Monoclinic MgCu2SnSe4 from first principles

This crystal was modelled from MgAg2SnSe4 (C2/m; itself made from AgAsSe2 by substitution) by replacing Ag by Cu.

The geometry is from PBE (VASP, 500 eV cutoff) under symmetry constraints. Values from the machine-learned potential PET-OMAD-S follow a separate relaxation.

Computing times, on virtual CPUs of a shared server
Method | k-points | One run
PBE (VASP) | 10×10×6 | 3 min on 8 CPUs
PET-OMAD-S | n/a | under 1 s on 1 CPU
One run is the wall time to compute the 8-atom cell from scratch, at fixed geometry with those k-points, plus any analysis of its bands, orbitals and charges, which differs between methods.

The density of states is a broadened average over interpolated bands, and can be 20% or more from the value at the Fermi level itself.

The crystal is monoclinic (C2/m). Its primitive cell in JSON:
{"lattice_angstrom": [[6.3379, -1.882, 0.241], [6.3379, 1.882, 0.241], [-0.8565, 0.0, 7.0333]], "species": ["Mg", "Se", "Se", "Se", "Se", "Cu", "Cu", "Sn"], "fractional": [[0.0, 0.0, 0.0], [0.1289, 0.1289, 0.3228], [0.3677, 0.3677, 0.1496], [0.6323, 0.6323, 0.8504], [0.8711, 0.8711, 0.6772], [0.7405, 0.7405, 0.1959], [0.2595, 0.2595, 0.8041], [0.5, 0.5, 0.5]]}

At 0 K, PET-OMAD-S finds no imaginary vibration in a supercell of 64 atoms.

Property | PBE | PET-OMAD-S
Formation energy (eV/atom) | −0.410 | −0.424
Volume per atom (Å³) | 21.07 | 19.08
Bulk modulus (GPa) | n/a | 74
Density of states at E_F (states/eV per atom) | 0.41 | n/a

It has no band gap in PBE, and the states at the Fermi level are mainly Se p and Cu d.